Computed properties of Sc3HfIr8 (R3m)

This crystal was built from Sc3ZrIr8 (R3m; itself made from ScIr2 by substitution) by replacing Zr by Hf.

Method
r2SCAN: meta-GGA DFT (our DFT code), gave the structure
LDA: plane-wave DFT (our DFT code), relaxed for itself
MACE-MPA-0: machine-learned potential, relaxed for itself
PBEsol: plane-wave DFT (VASP), at the r2SCAN geometry

Computing times, on virtual CPUs of a shared Intel Xeon (Granite Rapids) server
Method | k-points | One run
r2SCAN (our DFT code) | 7×7×7 | 4.8 min on 2 CPUs
r2SCAN (VASP) | 7×7×7 | not given
LDA (our DFT code) | 7×7×7 | 3.7 min on 1 CPU
PBEsol (VASP) | 7×7×7 | not given
SCAN (VASP) | 7×7×7 | not given
MACE-MPA-0 | n/a | under 1 s on 1 CPU
One run is the wall time to compute the 12-atom cell from scratch, at fixed geometry with those k-points, plus any analysis of its bands, orbitals and charges, which differs between methods.

A machine-learned potential finds that this structure, once disturbed, distorts and gains at least 20 meV per atom. The density of states is a broadened average over interpolated bands, and can be 20% or more from the value at the Fermi level itself.

Structure
The crystal is trigonal (R3m). Its primitive cell in POSCAR format:
Sc3HfIr8
1.0
-5.2018 0 0
2.6009 -4.5049 0
2.6009 1.5016 8.4933
Sc Hf Ir
3 1 8
Direct
0.7526 0.8763 0.6288
0.0015 0.0007 0.0022
0.7474 0.3737 0.1211
0.9983 0.4992 0.4975
0.8746 0.9373 0.3138
0.3765 0.4393 0.3138
0.3765 0.9373 0.3138
0.375 0.6875 0.0624
0.8747 0.4374 0.8111
0.3738 0.9364 0.8111
0.3738 0.4374 0.8111
0.3753 0.1877 0.563

Properties
Property | r2SCAN | LDA | MACE-MPA-0 | PBEsol
Formation energy (eV/atom) | −0.792 | −0.716 | −0.731 | n/a
Volume per atom (Å³) | 16.59 | 16.04 | 16.75 | n/a
Bulk modulus (GPa) | n/a | n/a | 233 | n/a
Density of states within 0.4 eV of E_F (states/eV per atom) | 0.73 | 0.76 | n/a | 0.81

It has no band gap in r2SCAN, and the states at the Fermi level are mainly Ir d.

Stability
At 0 K, MACE-MPA-0 finds it unstable, with imaginary vibration at the zone centre (down to 32i cm⁻¹).